TaMoSi3C5 (R3m)

This crystal was built from WMoSi3C5 (R3m; itself made from SiC by substitution) by replacing W by Ta.

How was it computed?
Our DFT code relaxed the cell in r2SCAN, with our DFT code's soft PAW datasets, plane waves to 500 eV, Gaussian smearing of 0.1 eV. A copy was also relaxed with the hybrid HSE06 (our DFT code) and PBEsol (our DFT code).

Computing times, on virtual CPUs of a shared AMD EPYC server
Method | k-points | One run
r2SCAN (our DFT code) | 12×12×12 | 3.3 min on 1 CPU
PBEsol (our DFT code) | 12×12×12 | 94 s on 1 CPU
LAK (VASP) | 12×12×12 | not given
HSE06 (our DFT code) | 11×11×11 | 95 s on 16 CPUs
HSE12s (our DFT code) | 11×11×11 | 1.8 min on 16 CPUs
PBEsol+DMFT (w2dynamics) | 12×12×12 | not given
One run is the wall time to compute the 10-atom cell from scratch, at fixed geometry with those k-points, plus any analysis of its bands, orbitals and charges, which differs between methods. DMFT's k-points and times are for primitive cells, which can have fewer atoms, and one run covers its bands and all the iterations of its loop.

The formation energy's elemental references include diamond-cubic C. HSE06 tends to make a metal's bands too wide and its moments too large, so a GGA is often nearer to measurement. The density of states is a broadened average over interpolated bands, and can be 20% or more from the value at the Fermi level itself.

Where are the atoms?
The crystal is trigonal (R3m). Its primitive cell in JSON:
{"lattice_angstrom": [[1.5721, 2.7229, 0.0], [-1.5721, 2.7229, 0.0], [0.0, -1.8153, 13.5898]], "species": ["C", "C", "C", "C", "C", "Si", "Si", "Si", "Mo", "Ta"], "fractional": [[0.1364, 0.1364, 0.4091], [0.3937, 0.3937, 0.1811], [0.6048, 0.6048, 0.8143], [0.8641, 0.8641, 0.5922], [0.9996, 0.9996, 0.9988], [0.3475, 0.3475, 0.0425], [0.8161, 0.8161, 0.4482], [0.9521, 0.9521, 0.8564], [0.5527, 0.5527, 0.658], [0.0831, 0.0831, 0.2493]]}

What is known of its stability?
At 0 K, r2SCAN finds no imaginary vibration at the zone centre. In r2SCAN it is unstable against its elements.

What does the calculation predict?
Property | r2SCAN | HSE06 | PBEsol
Formation energy (eV/atom) | 0.036 | 0.126 | 0.119
Volume per atom (Å³) | 11.63 | 11.55 | 11.53
Density of states at E_F (states/eV per atom) | 0.35 | 0.25 | 0.38
Highest phonon at Γ (cm⁻¹) | 835 | n/a | 820

It has no band gap in r2SCAN, and the states at the Fermi level are mainly Ta d and Mo d. It has none in HSE06 or HSE12s either. Dynamical mean-field theory (PBEsol+DMFT in w2dynamics; U = 3.2 eV and J = 0.53 eV on Mo d) describes the paramagnet at 600 K. Such results depend on U and J. The paramagnet is a Fermi liquid. It has a mass enhancement of 1.0 and no large unscreened d moment.